Relaxed structures: CuAlTe2

The amount of Cl in CuAlTe2 was varied, by putting it in place of one Te atom (next to 3 Al and 1 Cu) in cells of 36, 16 and 8 atoms. In each cell the atoms and the lattice relaxed.

Cl substituting for Te (next to 3 Al and 1 Cu) in CuAlTe2 (P3m1), 5.56% Cl, spin-polarized, relaxed in PBEsol (VASP):
36
Lattice="6.2906 -3.7142 6.9403 0 -7.4596 -6.957 6.2906 3.7142 -6.9403" pbc="T T T"
Al 6.318 -3.862 -10.217
Cu 2.097 -6.173 -7.757
Te 6.322 -3.708 -7.676
Cu 6.311 -6.154 -7.062
Cu 10.465 -6.154 -7.062
Cu 4.222 -2.449 -7.074
Cu 8.388 -2.371 -7.081
Cu 6.281 1.262 -7.076
Te 8.388 -2.482 -4.462
Te 4.185 -2.398 -4.463
Te 6.28 1.209 -4.463
Te 6.214 -6.179 -4.447
Te 10.562 -6.179 -4.447
Cl 2.097 -6.958 -4.248
Al 2.097 -3.851 -3.387
Al 4.167 -7.576 -3.277
Al 8.388 -7.403 -3.284
Al 6.248 -3.686 -3.299
Al 10.528 -3.686 -3.299
Al 4.191 0 -3.265
Al 8.388 -0.034 -3.273
Te 2.097 -3.653 -0.78
Te 4.163 -7.422 -0.736
Te 8.388 -7.402 -0.717
Te 6.294 -3.719 -0.74
Te 10.482 -3.719 -0.74
Te 4.229 0.006 -0.708
Te 8.388 0.002 -0.709
Cu 6.264 -6.164 -0.133
Cu 4.204 -2.452 -0.135
Cu 8.388 -2.453 -0.128
Te 6.3 -6.112 2.477
Te 4.205 -2.505 2.478
Te 8.388 -2.422 2.496
Al 6.294 -3.714 3.675
Te 6.257 -3.708 6.233

Cl substituting for Te (next to 3 Al and 1 Cu) in CuAlTe2 (P3m1), 12.5% Cl, relaxed in PBEsol (VASP):
16
Lattice="-4.2725 0.0126 -6.9507 4.2725 0.0126 -6.9507 -4.2725 -7.2995 0.0136" pbc="T T T"
Te -0.028 -2.416 -11.378
Cl -2.136 -5.945 -10.937
Al -4.298 -7.256 -10.175
Al -2.136 -3.639 -10.207
Cu -6.409 -6.135 -8.049
Te -2.136 -3.621 -7.661
Te 0.032 -0.012 -7.633
Cu -2.136 -6.05 -7.038
Cu -4.273 -2.46 -7.033
Cu 0.001 -2.46 -7.033
Te -2.136 -6.079 -4.432
Te 0.028 -2.428 -4.427
Al -4.247 -7.269 -3.225
Al -2.136 -3.617 -3.244
Te -2.136 -3.662 -0.691
Te -0.032 -0.025 -0.683

Cl substituting for Te (next to 3 Al and 1 Cu) in CuAlTe2 (P3m1), 25% Cl, relaxed in PBEsol (VASP):
8
Lattice="4.2477 0 0 -2.1239 3.6786 0 0 0 12.7641" pbc="T T T"
Cl 2.124 1.226 2.614
Al 0 0 3.003
Te 0 0 5.644
Cu 2.124 1.226 6.156
Te 2.124 1.226 8.839
Al 0 0 10.091
Cu 2.124 1.226 11.736
Te 0 0 12.682
